Relaxed structures: CoFe

A uniaxial stress strained CoFe along [001]. Positive strain is tensile. Indices refer to the conventional cell of the ordered crystal (Cmmm). On the cubic axes of the simpler crystal in which Fe and Co aren't told apart, [001] is of the type <110>. The atoms and the rest of the lattice relaxed, so that the only stress is the imposed one.

CoFe (Cmmm), spin-polarized, relaxed in PBEsol (GPAW):
{"group": "Cmmm", "cell": {"a": 2.789, "b": 3.998, "c": 3.957}, "sites": [["Co", "2a", 0, 0, 0], ["Fe", "2c", 0, 0.5, 0.5]]}

CoFe (Cmmm), +0.75% uniaxial strain along [001], spin-polarized, relaxed in PBEsol (GPAW):
{"group": "Cmmm", "cell": {"a": 2.775, "b": 4.0, "c": 3.986}, "sites": [["Co", "2a", 0, 0, 0], ["Fe", "2c", 0, 0.5, 0.5]]}

CoFe (Cmmm), +1.5% uniaxial strain along [001], spin-polarized, relaxed in PBEsol (GPAW):
{"group": "Cmmm", "cell": {"a": 2.762, "b": 4.001, "c": 4.016}, "sites": [["Co", "2a", 0, 0, 0], ["Fe", "2c", 0, 0.5, 0.5]]}

CoFe (Cmmm), +2.25% uniaxial strain along [001], spin-polarized, relaxed in PBEsol (GPAW):
{"group": "Cmmm", "cell": {"a": 2.75, "b": 4.002, "c": 4.046}, "sites": [["Co", "2a", 0, 0, 0], ["Fe", "2c", 0, 0.5, 0.5]]}

CoFe (Cmmm), +2.25% uniaxial strain along [001], other dimensions held, spin-polarized, relaxed in PBEsol (GPAW):
{"group": "Cmmm", "cell": {"a": 2.789, "b": 3.998, "c": 4.046}, "sites": [["Co", "2a", 0, 0, 0], ["Fe", "2c", 0, 0.5, 0.5]]}
